Computed properties of MnFe4Pd4Ni (P4mm)

MnFe4Pd4Ni was built from MnFe4Pt4Ni (P4mm; itself made from FePt by substitution) by replacing Pt by Pd.

We optimised the atoms and lattice with plane-wave PBEsol in VASP, keeping the symmetry. We then ran r2SCAN (VASP) and MS1 (VASP) on the result. For comparison we relaxed it with the machine-learned potential PET-OMat-S.

Computing times, on virtual CPUs of a shared Intel Xeon server
Method | k-points | One run
PBEsol (VASP) | 11×11×2 | 4 min on 8 CPUs
r2SCAN (VASP) | 11×11×2 | 7.4 min on 8 CPUs
MS1 (VASP) | 11×11×2 | 30 min on 8 CPUs
PET-OMat-S | n/a | under 1 s on 1 CPU
One run is the wall time to compute the 10-atom cell from scratch, at fixed geometry with those k-points, plus any analysis of its bands, orbitals and charges, which differs between methods.

The formation energy's elemental references include antiferromagnetic fcc Mn. Optical values are for the mean permittivity over polarisations, from direct transitions, broadened by 0.1 eV or more, and lack excitons, local fields and phonons. They have a k-mesh of their own (16×16×4), which can leave them a few per cent off. Free electrons have Gaussian fillings of 0.2 eV here, and an assumed damping of 0.1 eV. In tests on known metals, the reflectance of orange or red light was typically 5 points off, but up to 30 in coloured ones such as copper and gold. In tests on known crystals, the index and extinction at 193 nm were typically 0.1 off, and at times 0.6. MS1 is a meta-GGA “made simple”, with one fitted parameter. The density of states is a broadened average over interpolated bands, and can be 20% or more from the value at the Fermi level itself. The spins were started parallel, and another order may lie lower.

The crystal is tetragonal (P4mm). Its primitive cell in POSCAR format:
MnFe4Pd4Ni
1.0
2.6621 0 0
0 2.6621 0
0 0 18.1794
Mn Fe Ni Pd
1 4 1 4
Direct
0 0 0.011
0 0 0.1906
0 0 0.3953
0 0 0.5996
0 0 0.8038
0.5 0.5 0.1021
0.5 0.5 0.2929
0.5 0.5 0.4973
0.5 0.5 0.702
0.5 0.5 0.9056

Property | Method and value
Formation energy (eV/atom) | PBEsol gives −0.013, PET-OMat-S gives −0.060
Spin moment per atom (μB) | PBEsol gives 1.70, r2SCAN gives 1.82, MS1 gives 1.81
Volume per atom (Å³) | PBEsol gives 12.88, PET-OMat-S gives 13.49
Reflectance at 589 nm (%) | PBEsol gives 63.4, r2SCAN gives 59.8
Refractive index at 589 nm | PBEsol gives 2.73, r2SCAN gives 2.77
Extinction coefficient at 193 nm | PBEsol gives 1.85, r2SCAN gives 1.85
Bulk modulus (GPa) | PET-OMat-S gives 145
Density of states at E_F (states/eV per atom) | PBEsol gives 0.69, r2SCAN gives 0.58, MS1 gives 0.58

It has no band gap in PBEsol.

At 0 K, PET-OMat-S finds no imaginary vibration at the zone centre.